Relaxed structures: Ni2Ge3Si

In Ni2Ge3Si, every Ni atom was replaced by Co, Pd or Pt. Each began in the structure of Ni2Ge3Si, and the atoms and the lattice relaxed within its symmetry.

Co2Ge3Si (Aem2), relaxed in PBEsol (VASP):
{"group": "Aem2", "cell": {"a": 5.52, "b": 10.713, "c": 5.508}, "sites": [["Co", "8d", 0.2454, 0.1354, 0.7458], ["Ge", "4a", 0, 0, 0.4946], ["Ge", "4b", 0.5, 0, 0.4939], ["Ge", "4c", 0.399, 0.25, 0.1023], ["Si", "4c", 0.081, 0.25, 0.4176]]}

Pd2Ge3Si (Aem2), relaxed in PBEsol (VASP):
{"group": "Aem2", "cell": {"a": 5.879, "b": 11.574, "c": 5.881}, "sites": [["Ge", "4a", 0, 0, 0.0081], ["Ge", "4b", 0.5, 0, 0.0013], ["Ge", "4c", 0.3898, 0.25, 0.3882], ["Pd", "8d", 0.2443, 0.1357, 0.7547], ["Si", "4c", 0.0903, 0.25, 0.0929]]}

Pt2Ge3Si (Aem2), unstable to distortion according to a learned potential, relaxed in PBEsol (VASP):
{"group": "Aem2", "cell": {"a": 5.902, "b": 11.604, "c": 5.908}, "sites": [["Ge", "4a", 0, 0, 0.0063], ["Ge", "4b", 0.5, 0, 0.0027], ["Ge", "4c", 0.3902, 0.25, 0.3877], ["Pt", "8d", 0.2421, 0.134, 0.7547], ["Si", "4c", 0.093, 0.25, 0.0938]]}

Pt2Ge3Si (Aem2), held on the lattice of Ni2Ge3Si, relaxed in r2SCAN (VASP):
{"group": "Aem2", "cell": {"a": 5.655, "b": 10.759, "c": 5.654}, "sites": [["Ge", "4a", 0, 0, 0.494], ["Ge", "4b", 0.5, 0, 0.4966], ["Ge", "4c", 0.3863, 0.25, 0.1147], ["Pt", "8d", 0.2451, 0.1302, 0.7457], ["Si", "4c", 0.0951, 0.25, 0.4034]]}

Pt2Ge3Si (Aem2), held on the lattice of Ni2Ge3Si, relaxed in PBEsol (VASP):
{"group": "Aem2", "cell": {"a": 5.64, "b": 10.739, "c": 5.639}, "sites": [["Ge", "4a", 0, 0, 0.495], ["Ge", "4b", 0.5, 0, 0.4949], ["Ge", "4c", 0.3859, 0.25, 0.115], ["Pt", "8d", 0.2455, 0.1307, 0.7456], ["Si", "4c", 0.0944, 0.25, 0.4039]]}
